Relaxed structures: BaPdZnIn

In BaPdZnIn, every Zn atom was replaced by Li, Al or Hg. Each began in the structure of BaPdZnIn, and the atoms and the lattice relaxed within its symmetry.

BaPdZnIn (R3m), relaxed in AM05 (VASP):
{"group": "R3m", "cell": {"a": 4.507, "c": 17.823}, "sites": [["Ba", "3a", 0, 0, 0.0011], ["In", "3a", 0, 0, 0.1942], ["Pd", "3a", 0, 0, 0.8011], ["Zn", "3a", 0, 0, 0.4694]]}

BaPdZnIn (R3m), relaxed in r2SCAN+SOC (our DFT code):
{"group": "R3m", "cell": {"a": 4.533, "c": 18.118}, "sites": [["Ba", "3a", 0, 0, 0.0005], ["In", "3a", 0, 0, 0.1936], ["Pd", "3a", 0, 0, 0.8011], ["Zn", "3a", 0, 0, 0.4707]]}

BaPdZnIn (R3m), relaxed in r2SCAN-L (VASP):
{"group": "R3m", "cell": {"a": 4.558, "c": 18.078}, "sites": [["Ba", "3a", 0, 0, 0.001], ["In", "3a", 0, 0, 0.1953], ["Pd", "3a", 0, 0, 0.7999], ["Zn", "3a", 0, 0, 0.4695]]}

BaPdZnIn (R3m), relaxed in HSEsol (our DFT code):
{"group": "R3m", "cell": {"a": 4.526, "c": 17.786}, "sites": [["Ba", "3a", 0, 0, 0.9989], ["In", "3a", 0, 0, 0.1926], ["Pd", "3a", 0, 0, 0.802], ["Zn", "3a", 0, 0, 0.4723]]}

BaPdZnIn (R3m), relaxed in LDA (SIESTA):
{"group": "R3m", "cell": {"a": 4.444, "c": 17.489}, "sites": [["Ba", "3a", 0, 0, 0.0013], ["In", "3a", 0, 0, 0.1973], ["Pd", "3a", 0, 0, 0.799], ["Zn", "3a", 0, 0, 0.4681]]}

BaPdLiIn (R3m), relaxed in PBEsol (our DFT code):
{"group": "R3m", "cell": {"a": 4.609, "c": 17.284}, "sites": [["Ba", "3a", 0, 0, 0.993], ["In", "3a", 0, 0, 0.1895], ["Li", "3a", 0, 0, 0.4764], ["Pd", "3a", 0, 0, 0.8069]]}

BaPdLiIn (R3m), relaxed in r2SCAN+SOC (our DFT code):
{"group": "R3m", "cell": {"a": 4.66, "c": 17.63}, "sites": [["Ba", "3a", 0, 0, 0.992], ["In", "3a", 0, 0, 0.1878], ["Li", "3a", 0, 0, 0.4785], ["Pd", "3a", 0, 0, 0.8075]]}

BaPdLiIn (R3m), relaxed in HSE06 (our DFT code):
{"group": "R3m", "cell": {"a": 4.68, "c": 17.724}, "sites": [["Ba", "3a", 0, 0, 0.9919], ["In", "3a", 0, 0, 0.1875], ["Li", "3a", 0, 0, 0.4778], ["Pd", "3a", 0, 0, 0.8086]]}

BaPdAlIn (R3m), relaxed in PBEsol (our DFT code):
{"group": "R3m", "cell": {"a": 4.495, "c": 18.018}, "sites": [["Al", "3a", 0, 0, 0.4669], ["Ba", "3a", 0, 0, 0.9977], ["In", "3a", 0, 0, 0.1973], ["Pd", "3a", 0, 0, 0.8039]]}

BaPdAlIn (R3m), relaxed in r2SCAN+SOC (our DFT code):
{"group": "R3m", "cell": {"a": 4.537, "c": 18.313}, "sites": [["Al", "3a", 0, 0, 0.5307], ["Ba", "3a", 0, 0, 0.0028], ["In", "3a", 0, 0, 0.8045], ["Pd", "3a", 0, 0, 0.1962]]}

BaPdAlIn (R3m), relaxed in HSE06 (our DFT code):
{"group": "R3m", "cell": {"a": 4.544, "c": 18.377}, "sites": [["Al", "3a", 0, 0, 0.4685], ["Ba", "3a", 0, 0, 0.9975], ["In", "3a", 0, 0, 0.1954], ["Pd", "3a", 0, 0, 0.8044]]}

BaPdHgIn (R3m), relaxed in PBEsol (our DFT code):
{"group": "R3m", "cell": {"a": 4.738, "c": 17.177}, "sites": [["Ba", "3a", 0, 0, 0.9982], ["Hg", "3a", 0, 0, 0.4579], ["In", "3a", 0, 0, 0.1977], ["Pd", "3a", 0, 0, 0.812]]}

BaPdHgIn (R3m), relaxed in AM05 (VASP):
{"group": "R3m", "cell": {"a": 4.753, "c": 17.241}, "sites": [["Ba", "3a", 0, 0, 0.0018], ["Hg", "3a", 0, 0, 0.5414], ["In", "3a", 0, 0, 0.8028], ["Pd", "3a", 0, 0, 0.1882]]}

BaPdHgIn (R3m), relaxed in r2SCAN+SOC (our DFT code):
{"group": "R3m", "cell": {"a": 4.764, "c": 17.607}, "sites": [["Ba", "3a", 0, 0, 0.0011], ["Hg", "3a", 0, 0, 0.5397], ["In", "3a", 0, 0, 0.8031], ["Pd", "3a", 0, 0, 0.1902]]}

BaPdHgIn (R3m), relaxed in HSEsol (our DFT code):
{"group": "R3m", "cell": {"a": 4.756, "c": 17.185}, "sites": [["Ba", "3a", 0, 0, 0.997], ["Hg", "3a", 0, 0, 0.4636], ["In", "3a", 0, 0, 0.1955], ["Pd", "3a", 0, 0, 0.8096]]}

BaPdHgIn (R3m), relaxed in HSE06 (our DFT code):
{"group": "R3m", "cell": {"a": 4.815, "c": 17.489}, "sites": [["Ba", "3a", 0, 0, 0.9973], ["Hg", "3a", 0, 0, 0.4637], ["In", "3a", 0, 0, 0.1957], ["Pd", "3a", 0, 0, 0.8091]]}

BaPdHgIn (R3m), relaxed in LDA (SIESTA):
{"group": "R3m", "cell": {"a": 4.71, "c": 16.674}, "sites": [["Ba", "3a", 0, 0, 0.9976], ["Hg", "3a", 0, 0, 0.4612], ["In", "3a", 0, 0, 0.1997], ["Pd", "3a", 0, 0, 0.8072]]}

BaPdAlIn (R3m), held on the lattice of BaPdZnIn, relaxed in r2SCAN (our DFT code):
{"group": "R3m", "cell": {"a": 4.533, "c": 18.128}, "sites": [["Al", "3a", 0, 0, 0.531], ["Ba", "3a", 0, 0, 0.003], ["In", "3a", 0, 0, 0.804], ["Pd", "3a", 0, 0, 0.1962]]}

BaPdAlIn (R3m), held on the lattice of BaPdZnIn, relaxed in PBEsol (our DFT code):
{"group": "R3m", "cell": {"a": 4.494, "c": 17.788}, "sites": [["Al", "3a", 0, 0, 0.467], ["Ba", "3a", 0, 0, 0.9975], ["In", "3a", 0, 0, 0.1977], ["Pd", "3a", 0, 0, 0.8036]]}

BaPdAlIn (R3m), held on the lattice of BaPdZnIn, relaxed in r2SCAN+SOC (our DFT code):
{"group": "R3m", "cell": {"a": 4.533, "c": 18.118}, "sites": [["Al", "3a", 0, 0, 0.4695], ["Ba", "3a", 0, 0, 0.997], ["In", "3a", 0, 0, 0.1958], ["Pd", "3a", 0, 0, 0.8035]]}

BaPdAlIn (R3m), held on the lattice of BaPdZnIn, relaxed in r2SCAN-L (VASP):
{"group": "R3m", "cell": {"a": 4.56, "c": 18.053}, "sites": [["Al", "3a", 0, 0, 0.468], ["Ba", "3a", 0, 0, 0.9976], ["In", "3a", 0, 0, 0.1973], ["Pd", "3a", 0, 0, 0.8028]]}

BaPdAlIn (R3m), held on the lattice of BaPdZnIn, relaxed in HSE06 (our DFT code):
{"group": "R3m", "cell": {"a": 4.588, "c": 18.031}, "sites": [["Al", "3a", 0, 0, 0.5304], ["Ba", "3a", 0, 0, 0.0033], ["In", "3a", 0, 0, 0.8051], ["Pd", "3a", 0, 0, 0.1954]]}
